Relaxed structures: Sr2TiO4

In Sr2TiO4, every Sr atom was replaced by Ba or Pb. Each began in the structure of Sr2TiO4, and the atoms and the lattice relaxed within its symmetry.

Pb2TiO4 (I4/mmm), unstable to distortion according to a learned potential, relaxed in PBEsol (VASP):
{"group": "I4/mmm", "cell": {"a": 3.887, "c": 12.81}, "sites": [["O", "4c", 0, 0.5, 0], ["O", "4e", 0, 0, 0.1556], ["Pb", "4e", 0, 0, 0.3508], ["Ti", "2a", 0, 0, 0]]}

Ba2TiO4 (I4/mmm), held on the lattice of Sr2TiO4, relaxed in PBEsol (VASP):
{"group": "I4/mmm", "cell": {"a": 3.876, "c": 12.521}, "sites": [["Ba", "4e", 0, 0, 0.3531], ["O", "4c", 0, 0.5, 0], ["O", "4e", 0, 0, 0.1534], ["Ti", "2a", 0, 0, 0]]}
